Trigonal Ba3SnNb2O9 from first principles

Ba3SnNb2O9 was built from Ba3SrNb2O9 (P-3m1) by replacing Sr by Sn.

The geometry is from PBEsol (VASP, 520 eV cutoff) under symmetry constraints. Values from the machine-learned potential MACE-MPA-0 follow a separate relaxation.

Computing times, on virtual CPUs of a shared server
Method | k-points | One run
PBEsol (VASP) | 5×5×3 | 4.6 min on 1 CPU
MACE-MPA-0 | n/a | under 1 s on 1 CPU
One run is the wall time to compute the 15-atom cell from scratch, at fixed geometry with those k-points, plus any analysis of its bands, orbitals and charges, which differs between methods.

A machine-learned potential finds that this structure, once disturbed, distorts and gains at least 14 meV per atom.

The crystal is trigonal (P-3m1). Its primitive cell in extended XYZ format, in Å:
15
Lattice="5.8859 0 0 -2.943 5.0974 0 0 0 7.636" pbc="T T T"
O 1.534 0.886 5.383
O 2.943 3.326 5.383
O 4.352 0.886 5.383
O 1.409 4.212 2.253
O 0 1.772 2.253
O -1.409 4.212 2.253
O 2.943 0 0
O 1.471 2.549 0
O -1.471 2.549 0
Sn 0 0 3.818
Nb 2.943 1.699 6.373
Nb 0 3.398 1.263
Ba 0 0 0
Ba 2.943 1.699 2.313
Ba 0 3.398 5.323

Nb has 6 O at 1.90 to 2.12 Å; Sn has 6 O at 2.36 Å.

Band gap (eV): PBEsol gives 1.07
Formation energy (eV/atom): PBEsol gives −2.723, MACE-MPA-0 gives −2.708
Volume per atom (Å³): PBEsol gives 15.27, MACE-MPA-0 gives 16.24
Bulk modulus (GPa): MACE-MPA-0 gives 87
Harmonic-mean hole mass (m_e): PBEsol gives 0.49

In PBEsol the gap is direct; the valence edge is mainly O p and Sn s; the conduction edge is mainly Nb d.

At 0 K, MACE-MPA-0 finds it unstable, with imaginary vibration at the zone centre (down to 110i cm⁻¹).